Relaxed structures: Y4CdAuZn2

Biaxial strain was applied to Y4CdAuZn2 in the (100) plane. Positive strain is tensile. Indices refer to the conventional cell of the ordered crystal (Pmm2). The atoms and the rest of the lattice relaxed, so that the only stress is the imposed one.

Y4CdAuZn2 (Pmm2), relaxed in r2SCAN (VASP):
{"group": "Pmm2", "cell": {"a": 3.625, "b": 5.103, "c": 10.179}, "sites": [["Au", "1d", 0.5, 0.5, 0.3744], ["Cd", "1c", 0.5, 0, 0.6319], ["Y", "1a", 0, 0, 0.3665], ["Y", "1a", 0, 0, 0.8854], ["Y", "1b", 0, 0.5, 0.126], ["Y", "1b", 0, 0.5, 0.6218], ["Zn", "1c", 0.5, 0, 0.12], ["Zn", "1d", 0.5, 0.5, 0.8739]]}

Y4CdAuZn2 (Pmm2), relaxed in PBEsol (VASP):
{"group": "Pmm2", "cell": {"a": 3.578, "b": 5.046, "c": 10.06}, "sites": [["Au", "1d", 0.5, 0.5, 0.3738], ["Cd", "1c", 0.5, 0, 0.6328], ["Y", "1a", 0, 0, 0.3668], ["Y", "1a", 0, 0, 0.8859], ["Y", "1b", 0, 0.5, 0.1251], ["Y", "1b", 0, 0.5, 0.6222], ["Zn", "1c", 0.5, 0, 0.1203], ["Zn", "1d", 0.5, 0.5, 0.8733]]}

Y4CdAuZn2 (Pmm2), +0.75% biaxial strain in the (100) plane, relaxed in r2SCAN (VASP):
{"group": "Pmm2", "cell": {"a": 3.596, "b": 5.142, "c": 10.256}, "sites": [["Au", "1d", 0.5, 0.5, 0.3733], ["Cd", "1c", 0.5, 0, 0.6328], ["Y", "1a", 0, 0, 0.3668], ["Y", "1a", 0, 0, 0.8859], ["Y", "1b", 0, 0.5, 0.126], ["Y", "1b", 0, 0.5, 0.6211], ["Zn", "1c", 0.5, 0, 0.121], ["Zn", "1d", 0.5, 0.5, 0.873]]}

Y4CdAuZn2 (Pmm2), +0.75% biaxial strain in the (100) plane, relaxed in PBEsol (VASP):
{"group": "Pmm2", "cell": {"a": 3.547, "b": 5.084, "c": 10.135}, "sites": [["Au", "1d", 0.5, 0.5, 0.3727], ["Cd", "1c", 0.5, 0, 0.6338], ["Y", "1a", 0, 0, 0.3672], ["Y", "1a", 0, 0, 0.8865], ["Y", "1b", 0, 0.5, 0.125], ["Y", "1b", 0, 0.5, 0.6213], ["Zn", "1c", 0.5, 0, 0.1213], ["Zn", "1d", 0.5, 0.5, 0.8722]]}

Y4CdAuZn2 (Pmm2), +1.5% biaxial strain in the (100) plane, relaxed in r2SCAN (VASP):
{"group": "Pmm2", "cell": {"a": 3.569, "b": 5.18, "c": 10.332}, "sites": [["Au", "1d", 0.5, 0.5, 0.3722], ["Cd", "1c", 0.5, 0, 0.6339], ["Y", "1a", 0, 0, 0.3673], ["Y", "1a", 0, 0, 0.8866], ["Y", "1b", 0, 0.5, 0.1261], ["Y", "1b", 0, 0.5, 0.62], ["Zn", "1c", 0.5, 0, 0.1222], ["Zn", "1d", 0.5, 0.5, 0.8718]]}

Y4CdAuZn2 (Pmm2), +1.5% biaxial strain in the (100) plane, relaxed in PBEsol (VASP):
{"group": "Pmm2", "cell": {"a": 3.516, "b": 5.122, "c": 10.211}, "sites": [["Au", "1d", 0.5, 0.5, 0.3715], ["Cd", "1c", 0.5, 0, 0.6348], ["Y", "1a", 0, 0, 0.3675], ["Y", "1a", 0, 0, 0.8873], ["Y", "1b", 0, 0.5, 0.125], ["Y", "1b", 0, 0.5, 0.6202], ["Zn", "1c", 0.5, 0, 0.1224], ["Zn", "1d", 0.5, 0.5, 0.8713]]}

Y4CdAuZn2 (Pmm2), +2.25% biaxial strain in the (100) plane, relaxed in r2SCAN (VASP):
{"group": "Pmm2", "cell": {"a": 3.542, "b": 5.218, "c": 10.409}, "sites": [["Au", "1d", 0.5, 0.5, 0.3713], ["Cd", "1c", 0.5, 0, 0.6347], ["Y", "1a", 0, 0, 0.3676], ["Y", "1a", 0, 0, 0.8873], ["Y", "1b", 0, 0.5, 0.1261], ["Y", "1b", 0, 0.5, 0.6191], ["Zn", "1c", 0.5, 0, 0.1231], ["Zn", "1d", 0.5, 0.5, 0.8708]]}

Y4CdAuZn2 (Pmm2), +2.25% biaxial strain in the (100) plane, relaxed in PBEsol (VASP):
{"group": "Pmm2", "cell": {"a": 3.487, "b": 5.16, "c": 10.286}, "sites": [["Au", "1d", 0.5, 0.5, 0.3704], ["Cd", "1c", 0.5, 0, 0.6358], ["Y", "1a", 0, 0, 0.3679], ["Y", "1a", 0, 0, 0.8881], ["Y", "1b", 0, 0.5, 0.1249], ["Y", "1b", 0, 0.5, 0.6191], ["Zn", "1c", 0.5, 0, 0.1234], ["Zn", "1d", 0.5, 0.5, 0.8704]]}

Y4CdAuZn2 (Pmm2), +2.25% biaxial strain in the (100) plane, other dimensions held, relaxed in r2SCAN (VASP):
{"group": "Pmm2", "cell": {"a": 3.625, "b": 5.218, "c": 10.409}, "sites": [["Au", "1d", 0.5, 0.5, 0.3721], ["Cd", "1c", 0.5, 0, 0.634], ["Y", "1a", 0, 0, 0.3673], ["Y", "1a", 0, 0, 0.8865], ["Y", "1b", 0, 0.5, 0.1271], ["Y", "1b", 0, 0.5, 0.6191], ["Zn", "1c", 0.5, 0, 0.1223], ["Zn", "1d", 0.5, 0.5, 0.8715]]}

Y4CdAuZn2 (Pmm2), +2.25% biaxial strain in the (100) plane, other dimensions held, relaxed in PBEsol (VASP):
{"group": "Pmm2", "cell": {"a": 3.578, "b": 5.16, "c": 10.286}, "sites": [["Au", "1d", 0.5, 0.5, 0.3723], ["Cd", "1c", 0.5, 0, 0.634], ["Y", "1a", 0, 0, 0.3672], ["Y", "1a", 0, 0, 0.8866], ["Y", "1b", 0, 0.5, 0.1263], ["Y", "1b", 0, 0.5, 0.6198], ["Zn", "1c", 0.5, 0, 0.1214], ["Zn", "1d", 0.5, 0.5, 0.8724]]}
